Relaxed structures: LuScSe2

In LuScSe2, every Se atom was replaced by S or Te. Each began in the structure of LuScSe2, and the atoms and the lattice relaxed within its symmetry.

LuScSe2 (P-3m1), relaxed in PBEsol (GPAW):
{"group": "P-3m1", "cell": {"a": 3.798, "c": 26.369}, "sites": [["Lu", "2d", "1/3", "2/3", 0.561], ["Lu", "2d", "1/3", "2/3", 0.6982], ["Sc", "2d", "1/3", "2/3", 0.0562], ["Sc", "2d", "1/3", "2/3", 0.1848], ["Se", "1a", 0, 0, 0], ["Se", "1b", 0, 0, 0.5], ["Se", "2c", 0, 0, 0.2407], ["Se", "2d", "1/3", "2/3", 0.3704], ["Se", "2d", "1/3", "2/3", 0.8795]]}

LuScSe2 (P-3m1), relaxed in r2SCAN (VASP):
{"group": "P-3m1", "cell": {"a": 3.86, "c": 26.523}, "sites": [["Lu", "2d", "1/3", "2/3", 0.5605], ["Lu", "2d", "1/3", "2/3", 0.6977], ["Sc", "2d", "1/3", "2/3", 0.0565], ["Sc", "2d", "1/3", "2/3", 0.1854], ["Se", "1a", 0, 0, 0], ["Se", "1b", 0, 0, 0.5], ["Se", "2c", 0, 0, 0.2416], ["Se", "2d", "1/3", "2/3", 0.3708], ["Se", "2d", "1/3", "2/3", 0.879]]}

LuScSe2 (P-3m1), relaxed in rMS-RPBEl (VASP):
{"group": "P-3m1", "cell": {"a": 3.868, "c": 26.639}, "sites": [["Lu", "2d", "1/3", "2/3", 0.56], ["Lu", "2d", "1/3", "2/3", 0.6968], ["Sc", "2d", "1/3", "2/3", 0.0567], ["Sc", "2d", "1/3", "2/3", 0.1863], ["Se", "1a", 0, 0, 0], ["Se", "1b", 0, 0, 0.5], ["Se", "2c", 0, 0, 0.2426], ["Se", "2d", "1/3", "2/3", 0.3715], ["Se", "2d", "1/3", "2/3", 0.8785]]}

LuScS2 (P-3m1), relaxed in r2SCAN (VASP):
{"group": "P-3m1", "cell": {"a": 3.692, "c": 25.356}, "sites": [["Lu", "2d", "1/3", "2/3", 0.5598], ["Lu", "2d", "1/3", "2/3", 0.698], ["S", "1a", 0, 0, 0], ["S", "1b", 0, 0, 0.5], ["S", "2c", 0, 0, 0.2418], ["S", "2d", "1/3", "2/3", 0.371], ["S", "2d", "1/3", "2/3", 0.8789], ["Sc", "2d", "1/3", "2/3", 0.056], ["Sc", "2d", "1/3", "2/3", 0.1862]]}

LuScTe2 (P-3m1), relaxed in r2SCAN (VASP):
{"group": "P-3m1", "cell": {"a": 4.156, "c": 28.287}, "sites": [["Lu", "2d", "1/3", "2/3", 0.5619], ["Lu", "2d", "1/3", "2/3", 0.696], ["Sc", "2d", "1/3", "2/3", 0.058], ["Sc", "2d", "1/3", "2/3", 0.1844], ["Te", "1a", 0, 0, 0], ["Te", "1b", 0, 0, 0.5], ["Te", "2c", 0, 0, 0.2422], ["Te", "2d", "1/3", "2/3", 0.3711], ["Te", "2d", "1/3", "2/3", 0.8787]]}

LuScTe2 (P-3m1), held on the lattice of LuScSe2, relaxed in PBEsol (GPAW):
{"group": "P-3m1", "cell": {"a": 3.798, "c": 26.369}, "sites": [["Lu", "2d", "1/3", "2/3", 0.5623], ["Lu", "2d", "1/3", "2/3", 0.6972], ["Sc", "2d", "1/3", "2/3", 0.0572], ["Sc", "2d", "1/3", "2/3", 0.1834], ["Te", "1a", 0, 0, 0], ["Te", "1b", 0, 0, 0.5], ["Te", "2c", 0, 0, 0.2403], ["Te", "2d", "1/3", "2/3", 0.3702], ["Te", "2d", "1/3", "2/3", 0.8797]]}

LuScTe2 (P-3m1), held on the lattice of LuScSe2, relaxed in r2SCAN (VASP):
{"group": "P-3m1", "cell": {"a": 3.86, "c": 26.521}, "sites": [["Lu", "2d", "1/3", "2/3", 0.5621], ["Lu", "2d", "1/3", "2/3", 0.6967], ["Sc", "2d", "1/3", "2/3", 0.0575], ["Sc", "2d", "1/3", "2/3", 0.1839], ["Te", "1a", 0, 0, 0], ["Te", "1b", 0, 0, 0.5], ["Te", "2c", 0, 0, 0.2409], ["Te", "2d", "1/3", "2/3", 0.3706], ["Te", "2d", "1/3", "2/3", 0.8793]]}
